Crystal record: Rh4SnAs (R-3m)

This crystal was modelled from Rh4SbAs (R-3m; itself made from Rh4AsP by substitution) by replacing Sb by Sn.

PBEsol: plane-wave DFT (Quantum ESPRESSO), gave the structure
PET-OMat-S: machine-learned potential, relaxed for itself

Computing times, on virtual CPUs of a shared server
Method | k-points | One run
PBEsol (Quantum ESPRESSO) | 11×11×11 | 3.8 min on 8 CPUs
r2SCAN+rVV10 (VASP) | 11×11×11 | not given
PET-OMat-S | n/a | under 1 s on 1 CPU
One run is the wall time to compute the 6-atom cell from scratch, at fixed geometry with those k-points, plus any analysis of its bands, orbitals and charges, which differs between methods.

The density of states is a broadened average over interpolated bands, and can be 20% or more from the value at the Fermi level itself.

Property | PBEsol | PET-OMat-S
Formation energy (eV/atom) | −0.257 | −0.283
Volume per atom (Å³) | 16.57 | 17.21
Bulk modulus (GPa) | n/a | 165
Density of states at E_F (states/eV per atom) | 0.57 | n/a

It has no band gap in PBEsol, and the states at the Fermi level are mainly Rh d.

At 0 K, PET-OMat-S finds no imaginary vibration in a supercell of 24 atoms.

The crystal is trigonal (R-3m). Its primitive cell in fractional coordinates:
a, b, c = 4.123, 4.123, 7.16 Å; α, β, γ = 90°, 106.74°, 120°
As 0 0.5 0.5
Rh 0.7641 0.382 0.1461
Rh 0.7384 0.8692 0.6076
Rh 0.2616 0.1308 0.3924
Rh 0.2359 0.618 0.8539
Sn 0 0 0